Relaxed structures: HfVGaN

One point defect at a time was put into HfVGaN: N vacancy (next to 6 V); Hf-on-Ga antisite. The perfect cell has 32 atoms. Its lattice was held, and the atoms relaxed.

HfVGaN (P-3m1), relaxed in r2SCAN (VASP):
{"group": "P-3m1", "cell": {"a": 3.1, "c": 13.043}, "sites": [["Ga", "2d", "1/3", "2/3", 0.7287], ["Hf", "2d", "1/3", "2/3", 0.0996], ["N", "1a", 0, 0, 0], ["N", "1b", 0, 0, 0.5], ["V", "2d", "1/3", "2/3", 0.4272]]}

HfVGaN (P-3m1), relaxed in PBEsol (VASP):
{"group": "P-3m1", "cell": {"a": 3.075, "c": 13.021}, "sites": [["Ga", "2d", "1/3", "2/3", 0.2714], ["Hf", "2d", "1/3", "2/3", 0.9008], ["N", "1a", 0, 0, 0], ["N", "1b", 0, 0, 0.5], ["V", "2d", "1/3", "2/3", 0.5731]]}

A neutral N vacancy (next to 6 V) in HfVGaN (P-3m1), 32-atom cell, relaxed in r2SCAN (VASP):
{"group": "P-3m1", "cell": {"a": 6.199, "c": 13.043}, "sites": [["Ga", "2d", "1/3", "2/3", 0.2733], ["Ga", "6i", 0.1637, 0.3273, 0.7286], ["Hf", "2d", "1/3", "2/3", 0.9004], ["Hf", "6i", 0.167, 0.334, 0.0991], ["N", "1a", 0, 0, 0], ["N", "3e", 0, 0.5, 0], ["N", "3f", 0, 0.5, 0.5], ["V", "2d", "1/3", "2/3", 0.575], ["V", "6i", 0.165, 0.33, 0.4292]]}

A neutral N vacancy (next to 6 V) in HfVGaN (P-3m1), 32-atom cell, relaxed in PBEsol (VASP):
{"group": "P-3m1", "cell": {"a": 6.151, "c": 13.021}, "sites": [["Ga", "2d", "1/3", "2/3", 0.2728], ["Ga", "6i", 0.1647, 0.3294, 0.7284], ["Hf", "2d", "1/3", "2/3", 0.9013], ["Hf", "6i", 0.1669, 0.3337, 0.0988], ["N", "1a", 0, 0, 0], ["N", "3e", 0, 0.5, 0], ["N", "3f", 0, 0.5, 0.5], ["V", "2d", "1/3", "2/3", 0.5741], ["V", "6i", 0.1668, 0.3337, 0.4282]]}

A neutral Hf-on-Ga antisite in HfVGaN (P-3m1), 32-atom cell, relaxed in r2SCAN (VASP):
{"group": "P3m1", "cell": {"a": 6.199, "c": 13.043}, "sites": [["Ga", "1c", "2/3", "1/3", 0.2709], ["Ga", "3d", 0.0191, 0.5095, 0.7299], ["Ga", "3d", 0.1649, 0.3297, 0.2707], ["Hf", "1a", 0, 0, 0.1034], ["Hf", "1a", 0, 0, 0.7264], ["Hf", "1c", "2/3", "1/3", 0.8978], ["Hf", "3d", 0.1672, 0.3344, 0.9089], ["Hf", "3d", 0.5008, 0.0016, 0.1033], ["N", "1b", "1/3", "2/3", 0.0071], ["N", "1b", "1/3", "2/3", 0.4926], ["N", "3d", 0.3375, 0.1687, 0.0045], ["N", "3d", 0.3388, 0.1694, 0.4961], ["V", "1a", 0, 0, 0.4223], ["V", "1c", "2/3", "1/3", 0.5765], ["V", "3d", 0.1646, 0.3293, 0.5659], ["V", "3d", 0.5011, 0.0023, 0.4217]]}

A neutral Hf-on-Ga antisite in HfVGaN (P-3m1), 32-atom cell, relaxed in PBEsol (VASP):
{"group": "P3m1", "cell": {"a": 6.151, "c": 13.021}, "sites": [["Ga", "1c", "2/3", "1/3", 0.271], ["Ga", "3d", 0.0165, 0.5083, 0.7296], ["Ga", "3d", 0.1656, 0.3312, 0.2709], ["Hf", "1a", 0, 0, 0.1024], ["Hf", "1a", 0, 0, 0.7264], ["Hf", "1c", "2/3", "1/3", 0.899], ["Hf", "3d", 0.1673, 0.3346, 0.9082], ["Hf", "3d", 0.5008, 0.0016, 0.1025], ["N", "1b", "1/3", "2/3", 0.0065], ["N", "1b", "1/3", "2/3", 0.4935], ["N", "3d", 0.3369, 0.1685, 0.4965], ["N", "3d", 0.3371, 0.1685, 0.0039], ["V", "1a", 0, 0, 0.4224], ["V", "1c", "2/3", "1/3", 0.5758], ["V", "3d", 0.1656, 0.3313, 0.567], ["V", "3d", 0.5012, 0.0025, 0.4224]]}
